C6H8N2O2Te (P21/c)

C6H8N2O2Te was derived from C6H8N2O2S (P21/c) by replacing S by Te.

Method
The geometry is from rVV10 (our DFT code, 420 eV cutoff) under symmetry constraints. Single-point runs followed with the hybrid HSE06+D3(BJ) (our DFT code).

Computing times, on virtual CPUs of a shared AMD EPYC server
Method | k-points | One run
rVV10 (our DFT code) | 3×2×3 | 65 s on 2 CPUs
r2SCAN+D3(BJ) (VASP) | 3×2×3 | not given
MVS (VASP) | 3×2×3 | not given
HSE06+D3(BJ) (our DFT code) | 2×2×2 | 80 s on 4 CPUs
HISS (our DFT code) | 2×2×2 | 96 s on 4 CPUs
One run is the wall time to compute the 76-atom cell from scratch, at fixed geometry with those k-points, plus any analysis of its bands, orbitals and charges, which differs between methods. Semilocal runs correct the energies, forces and stresses of HSE06+D3(BJ) (our DFT code) and HISS (our DFT code) for a coarse k-mesh, and a single run's time leaves them out.

Spin-orbit coupling is left out of the properties listed below, though the crystal holds Te. The formation energy's elemental references include diamond-cubic C. The HSE06+D3(BJ) k-mesh is coarse, which can put its gap about 0.05 eV off.

Properties
Method | Band gap (eV) | Formation energy (eV/atom) | Volume per atom (Å³) | Bulk modulus (GPa)
rVV10 | 1.40 | −0.154 | 10.37 | 17
HSE06+D3(BJ) | 2.63 | n/a | n/a | n/a

In rVV10 the gap is indirect; the valence edge is mainly C p and N p. The machine-learned potential MACE-MPA-0+D3(BJ) has no result, as it relaxes the parent to another structure.

Stability
At 0 K, rVV10 finds no imaginary vibration at the zone centre.

Structure
Monoclinic, P21/c (No. 14), with a = 7.906 Å, b = 12.876 Å, c = 7.984 Å, β = 104.0°
H 4e (0.348, 0.0564, 0.498), 4e (0.377, 0.5627, 0.106), 4e (0.624, 0.4351, 0.328), 4e (0.570, 0.3232, 0.225), 4e (0.165, 0.7074, 0.009), 4e (0.120, 0.2405, 0.176), 4e (0.827, 0.0435, 0.076), 4e (0.111, 0.0952, 0.265)
C 4e (0.843, 0.4487, 0.099), 4e (0.909, 0.3471, 0.085), 4e (0.068, 0.3174, 0.191), 4e (0.161, 0.3875, 0.314), 4e (0.100, 0.4884, 0.331), 4e (0.059, 0.0175, 0.275)
N 4e (0.312, 0.5196, 0.003), 4e (0.616, 0.3557, 0.348)
O 4e (0.409, 0.2927, 0.015), 4e (0.474, 0.0721, 0.153)
Te 4e (0.412, 0.3457, 0.459)